Relaxed structures: Hf3ZrO8

Biaxial strain was applied to Hf3ZrO8 in the (100) plane. Positive strain is tensile. The atoms and the rest of the lattice relaxed, so that the only stress is the imposed one.

Hf3ZrO8 (P-4m2), relaxed in PBEsol (our DFT code):
{"group": "P-4m2", "cell": {"a": 3.571, "c": 10.338}, "sites": [["Hf", "1a", 0, 0, 0], ["Hf", "2f", 0.5, 0.5, 0.2497], ["O", "2g", 0, 0.5, 0.0999], ["O", "2g", 0, 0.5, 0.3496], ["O", "2g", 0, 0.5, 0.601], ["O", "2g", 0, 0.5, 0.8503], ["Zr", "1d", 0, 0, 0.5]]}

Hf3ZrO8 (P-4m2), relaxed in TM (VASP):
{"group": "P-4m2", "cell": {"a": 3.576, "c": 10.374}, "sites": [["Hf", "1a", 0, 0, 0], ["Hf", "2f", 0.5, 0.5, 0.249], ["O", "2g", 0, 0.5, 0.0988], ["O", "2g", 0, 0.5, 0.3477], ["O", "2g", 0, 0.5, 0.6011], ["O", "2g", 0, 0.5, 0.8498], ["Zr", "1d", 0, 0, 0.5]]}

Hf3ZrO8 (P-4m2), -0.75% biaxial strain in the (100) plane, relaxed in PBEsol (our DFT code):
{"group": "Pmm2", "cell": {"a": 3.545, "b": 3.593, "c": 10.26}, "sites": [["Hf", "1a", 0, 0, 0.0004], ["Hf", "1d", 0.5, 0.5, 0.2492], ["Hf", "1d", 0.5, 0.5, 0.7498], ["O", "1b", 0, 0.5, 0.1009], ["O", "1b", 0, 0.5, 0.3513], ["O", "1b", 0, 0.5, 0.602], ["O", "1b", 0, 0.5, 0.852], ["O", "1c", 0.5, 0, 0.1488], ["O", "1c", 0.5, 0, 0.3973], ["O", "1c", 0.5, 0, 0.6495], ["O", "1c", 0.5, 0, 0.8984], ["Zr", "1a", 0, 0, 0.5004]]}

Hf3ZrO8 (P-4m2), -0.75% biaxial strain in the (100) plane, relaxed in r2SCAN (our DFT code):
{"group": "Pmm2", "cell": {"a": 3.556, "b": 3.604, "c": 10.339}, "sites": [["Hf", "1a", 0, 0, 0.0005], ["Hf", "1d", 0.5, 0.5, 0.249], ["Hf", "1d", 0.5, 0.5, 0.75], ["O", "1b", 0, 0.5, 0.0988], ["O", "1b", 0, 0.5, 0.3489], ["O", "1b", 0, 0.5, 0.6002], ["O", "1b", 0, 0.5, 0.85], ["O", "1c", 0.5, 0, 0.1507], ["O", "1c", 0.5, 0, 0.3992], ["O", "1c", 0.5, 0, 0.6518], ["O", "1c", 0.5, 0, 0.9006], ["Zr", "1a", 0, 0, 0.5005]]}

Hf3ZrO8 (P-4m2), -0.75% biaxial strain in the (100) plane, relaxed in TM (VASP):
{"group": "Pmm2", "cell": {"a": 3.549, "b": 3.598, "c": 10.297}, "sites": [["Hf", "1a", 0, 0, 0.0005], ["Hf", "1d", 0.5, 0.5, 0.2485], ["Hf", "1d", 0.5, 0.5, 0.7505], ["O", "1b", 0, 0.5, 0.0996], ["O", "1b", 0, 0.5, 0.3493], ["O", "1b", 0, 0.5, 0.6019], ["O", "1b", 0, 0.5, 0.8514], ["O", "1c", 0.5, 0, 0.1494], ["O", "1c", 0.5, 0, 0.3973], ["O", "1c", 0.5, 0, 0.6515], ["O", "1c", 0.5, 0, 0.8997], ["Zr", "1a", 0, 0, 0.5004]]}

Hf3ZrO8 (P-4m2), -0.75% biaxial strain in the (100) plane, relaxed in LDA (SIESTA):
{"group": "Pmm2", "cell": {"a": 3.514, "b": 3.562, "c": 10.111}, "sites": [["Hf", "1a", 0, 0, 0.0003], ["Hf", "1d", 0.5, 0.5, 0.2488], ["Hf", "1d", 0.5, 0.5, 0.7505], ["O", "1b", 0, 0.5, 0.1037], ["O", "1b", 0, 0.5, 0.3537], ["O", "1b", 0, 0.5, 0.6058], ["O", "1b", 0, 0.5, 0.8555], ["O", "1c", 0.5, 0, 0.1455], ["O", "1c", 0.5, 0, 0.3932], ["O", "1c", 0.5, 0, 0.6473], ["O", "1c", 0.5, 0, 0.8955], ["Zr", "1a", 0, 0, 0.5003]]}

Hf3ZrO8 (P-4m2), -1.5% biaxial strain in the (100) plane, relaxed in PBEsol (our DFT code):
{"group": "Pmm2", "cell": {"a": 3.518, "b": 3.615, "c": 10.183}, "sites": [["Hf", "1a", 0, 0, 0.0008], ["Hf", "1d", 0.5, 0.5, 0.2488], ["Hf", "1d", 0.5, 0.5, 0.7494], ["O", "1b", 0, 0.5, 0.1018], ["O", "1b", 0, 0.5, 0.3531], ["O", "1b", 0, 0.5, 0.6029], ["O", "1b", 0, 0.5, 0.8538], ["O", "1c", 0.5, 0, 0.1479], ["O", "1c", 0.5, 0, 0.3955], ["O", "1c", 0.5, 0, 0.6486], ["O", "1c", 0.5, 0, 0.8966], ["Zr", "1a", 0, 0, 0.5007]]}

Hf3ZrO8 (P-4m2), -1.5% biaxial strain in the (100) plane, relaxed in r2SCAN (our DFT code):
{"group": "Pmm2", "cell": {"a": 3.529, "b": 3.626, "c": 10.261}, "sites": [["Hf", "1a", 0, 0, 0.0009], ["Hf", "1d", 0.5, 0.5, 0.2485], ["Hf", "1d", 0.5, 0.5, 0.7495], ["O", "1b", 0, 0.5, 0.0998], ["O", "1b", 0, 0.5, 0.3506], ["O", "1b", 0, 0.5, 0.6012], ["O", "1b", 0, 0.5, 0.8517], ["O", "1c", 0.5, 0, 0.1498], ["O", "1c", 0.5, 0, 0.3975], ["O", "1c", 0.5, 0, 0.6508], ["O", "1c", 0.5, 0, 0.8989], ["Zr", "1a", 0, 0, 0.5008]]}

Hf3ZrO8 (P-4m2), -1.5% biaxial strain in the (100) plane, relaxed in TM (VASP):
{"group": "Pmm2", "cell": {"a": 3.522, "b": 3.621, "c": 10.219}, "sites": [["Hf", "1a", 0, 0, 0.0008], ["Hf", "1d", 0.5, 0.5, 0.2481], ["Hf", "1d", 0.5, 0.5, 0.75], ["O", "1b", 0, 0.5, 0.1004], ["O", "1b", 0, 0.5, 0.351], ["O", "1b", 0, 0.5, 0.6026], ["O", "1b", 0, 0.5, 0.853], ["O", "1c", 0.5, 0, 0.1486], ["O", "1c", 0.5, 0, 0.3957], ["O", "1c", 0.5, 0, 0.6507], ["O", "1c", 0.5, 0, 0.898], ["Zr", "1a", 0, 0, 0.5008]]}

Hf3ZrO8 (P-4m2), -1.5% biaxial strain in the (100) plane, relaxed in LDA (SIESTA):
{"group": "Pmm2", "cell": {"a": 3.488, "b": 3.584, "c": 10.034}, "sites": [["Hf", "1a", 0, 0, 0.0006], ["Hf", "1d", 0.5, 0.5, 0.2485], ["Hf", "1d", 0.5, 0.5, 0.7502], ["O", "1b", 0, 0.5, 0.1046], ["O", "1b", 0, 0.5, 0.3557], ["O", "1b", 0, 0.5, 0.6067], ["O", "1b", 0, 0.5, 0.8574], ["O", "1c", 0.5, 0, 0.1445], ["O", "1c", 0.5, 0, 0.3913], ["O", "1c", 0.5, 0, 0.6463], ["O", "1c", 0.5, 0, 0.8935], ["Zr", "1a", 0, 0, 0.5006]]}

Hf3ZrO8 (P-4m2), -2.25% biaxial strain in the (100) plane, relaxed in PBEsol (our DFT code):
{"group": "Pmm2", "cell": {"a": 3.491, "b": 3.638, "c": 10.105}, "sites": [["Hf", "1a", 0, 0, 0.0011], ["Hf", "1d", 0.5, 0.5, 0.2485], ["Hf", "1d", 0.5, 0.5, 0.7491], ["O", "1b", 0, 0.5, 0.1027], ["O", "1b", 0, 0.5, 0.3551], ["O", "1b", 0, 0.5, 0.6038], ["O", "1b", 0, 0.5, 0.8558], ["O", "1c", 0.5, 0, 0.147], ["O", "1c", 0.5, 0, 0.3936], ["O", "1c", 0.5, 0, 0.6477], ["O", "1c", 0.5, 0, 0.8946], ["Zr", "1a", 0, 0, 0.501]]}

Hf3ZrO8 (P-4m2), -2.25% biaxial strain in the (100) plane, relaxed in r2SCAN (our DFT code):
{"group": "Pmm2", "cell": {"a": 3.502, "b": 3.649, "c": 10.183}, "sites": [["Hf", "1a", 0, 0, 0.0012], ["Hf", "1d", 0.5, 0.5, 0.2482], ["Hf", "1d", 0.5, 0.5, 0.7491], ["O", "1b", 0, 0.5, 0.1007], ["O", "1b", 0, 0.5, 0.3525], ["O", "1b", 0, 0.5, 0.6021], ["O", "1b", 0, 0.5, 0.8535], ["O", "1c", 0.5, 0, 0.1489], ["O", "1c", 0.5, 0, 0.3957], ["O", "1c", 0.5, 0, 0.6499], ["O", "1c", 0.5, 0, 0.8971], ["Zr", "1a", 0, 0, 0.5011]]}

Hf3ZrO8 (P-4m2), -2.25% biaxial strain in the (100) plane, relaxed in TM (VASP):
{"group": "Pmm2", "cell": {"a": 3.496, "b": 3.644, "c": 10.141}, "sites": [["Hf", "1a", 0, 0, 0.0012], ["Hf", "1d", 0.5, 0.5, 0.2478], ["Hf", "1d", 0.5, 0.5, 0.7497], ["O", "1b", 0, 0.5, 0.1013], ["O", "1b", 0, 0.5, 0.3529], ["O", "1b", 0, 0.5, 0.6034], ["O", "1b", 0, 0.5, 0.8548], ["O", "1c", 0.5, 0, 0.1479], ["O", "1c", 0.5, 0, 0.3939], ["O", "1c", 0.5, 0, 0.6499], ["O", "1c", 0.5, 0, 0.8962], ["Zr", "1a", 0, 0, 0.5011]]}

Hf3ZrO8 (P-4m2), -2.25% biaxial strain in the (100) plane, relaxed in LDA (SIESTA):
{"group": "Pmm2", "cell": {"a": 3.461, "b": 3.608, "c": 9.958}, "sites": [["Hf", "1a", 0, 0, 0.0009], ["Hf", "1d", 0.5, 0.5, 0.2483], ["Hf", "1d", 0.5, 0.5, 0.7499], ["O", "1b", 0, 0.5, 0.1055], ["O", "1b", 0, 0.5, 0.3579], ["O", "1b", 0, 0.5, 0.6076], ["O", "1b", 0, 0.5, 0.8595], ["O", "1c", 0.5, 0, 0.1437], ["O", "1c", 0.5, 0, 0.3892], ["O", "1c", 0.5, 0, 0.6454], ["O", "1c", 0.5, 0, 0.8914], ["Zr", "1a", 0, 0, 0.5008]]}

Hf3ZrO8 (P-4m2), -2.25% biaxial strain in the (100) plane, other dimensions held, relaxed in PBEsol (our DFT code):
{"group": "Pmm2", "cell": {"a": 3.491, "b": 3.571, "c": 10.105}, "sites": [["Hf", "1a", 0, 0, 0.0005], ["Hf", "1d", 0.5, 0.5, 0.2491], ["Hf", "1d", 0.5, 0.5, 0.7497], ["O", "1b", 0, 0.5, 0.1044], ["O", "1b", 0, 0.5, 0.3557], ["O", "1b", 0, 0.5, 0.6055], ["O", "1b", 0, 0.5, 0.8564], ["O", "1c", 0.5, 0, 0.1453], ["O", "1c", 0.5, 0, 0.3929], ["O", "1c", 0.5, 0, 0.646], ["O", "1c", 0.5, 0, 0.894], ["Zr", "1a", 0, 0, 0.5005]]}

Hf3ZrO8 (P-4m2), -2.25% biaxial strain in the (100) plane, other dimensions held, relaxed in r2SCAN (our DFT code):
{"group": "Pmm2", "cell": {"a": 3.502, "b": 3.583, "c": 10.183}, "sites": [["Hf", "1a", 0, 0, 0.0006], ["Hf", "1d", 0.5, 0.5, 0.2488], ["Hf", "1d", 0.5, 0.5, 0.7498], ["O", "1b", 0, 0.5, 0.1023], ["O", "1b", 0, 0.5, 0.3532], ["O", "1b", 0, 0.5, 0.6036], ["O", "1b", 0, 0.5, 0.8542], ["O", "1c", 0.5, 0, 0.1473], ["O", "1c", 0.5, 0, 0.395], ["O", "1c", 0.5, 0, 0.6483], ["O", "1c", 0.5, 0, 0.8964], ["Zr", "1a", 0, 0, 0.5006]]}

Hf3ZrO8 (P-4m2), -2.25% biaxial strain in the (100) plane, other dimensions held, relaxed in TM (VASP):
{"group": "Pmm2", "cell": {"a": 3.496, "b": 3.576, "c": 10.141}, "sites": [["Hf", "1a", 0, 0, 0.0006], ["Hf", "1d", 0.5, 0.5, 0.2484], ["Hf", "1d", 0.5, 0.5, 0.7503], ["O", "1b", 0, 0.5, 0.1029], ["O", "1b", 0, 0.5, 0.3535], ["O", "1b", 0, 0.5, 0.605], ["O", "1b", 0, 0.5, 0.8554], ["O", "1c", 0.5, 0, 0.1462], ["O", "1c", 0.5, 0, 0.3933], ["O", "1c", 0.5, 0, 0.6483], ["O", "1c", 0.5, 0, 0.8956], ["Zr", "1a", 0, 0, 0.5005]]}

Hf3ZrO8 (P-4m2), -2.25% biaxial strain in the (100) plane, other dimensions held, relaxed in LDA (SIESTA):
{"group": "Pmm2", "cell": {"a": 3.461, "b": 3.541, "c": 9.958}, "sites": [["Hf", "1a", 0, 0, 0.0004], ["Hf", "1d", 0.5, 0.5, 0.2487], ["Hf", "1d", 0.5, 0.5, 0.7504], ["O", "1b", 0, 0.5, 0.1073], ["O", "1b", 0, 0.5, 0.3583], ["O", "1b", 0, 0.5, 0.6093], ["O", "1b", 0, 0.5, 0.86], ["O", "1c", 0.5, 0, 0.1419], ["O", "1c", 0.5, 0, 0.3887], ["O", "1c", 0.5, 0, 0.6436], ["O", "1c", 0.5, 0, 0.8909], ["Zr", "1a", 0, 0, 0.5004]]}
